Relaxed structures: ScIn2GaN4

In ScIn2GaN4 at 7.5 GPa, every In atom was replaced by Al or Y. Each began in the structure of ScIn2GaN4, and the atoms and the lattice relaxed at 7.5 GPa within its symmetry.

ScAl2GaN4 (Cm), at 7.5 GPa, relaxed in PBEsol (VASP):
{"group": "Cm", "cell": {"a": 11.421, "b": 3.192, "c": 5.574, "beta": 118.81}, "sites": [["Al", "2a", 0.0051, 0.5, 0.842], ["Al", "2a", 0.2491, 0, 0.9117], ["Ga", "2a", 0.4962, 0.5, 0.326], ["N", "2a", 0.0537, 0.5, 0.2171], ["N", "2a", 0.0565, 0, 0.725], ["N", "2a", 0.302, 0.5, 0.1146], ["N", "2a", 0.3192, 0, 0.6747], ["Sc", "2a", 0.2582, 0.5, 0.4289]]}

ScY2GaN4 (Cm), at 7.5 GPa, relaxed in PBEsol (VASP):
{"group": "Cm", "cell": {"a": 11.49, "b": 3.588, "c": 6.489, "beta": 123.61}, "sites": [["Ga", "2a", 0.0626, 0, 0.7196], ["N", "2a", 0.0182, 0, 0.3895], ["N", "2a", 0.0374, 0.5, 0.8476], ["N", "2a", 0.2532, 0.5, 0.4041], ["N", "2a", 0.2772, 0, 0.9477], ["Sc", "2a", 0.2721, 0.5, 0.1142], ["Y", "2a", 0.0232, 0.5, 0.2011], ["Y", "2a", 0.2961, 0, 0.6162]]}
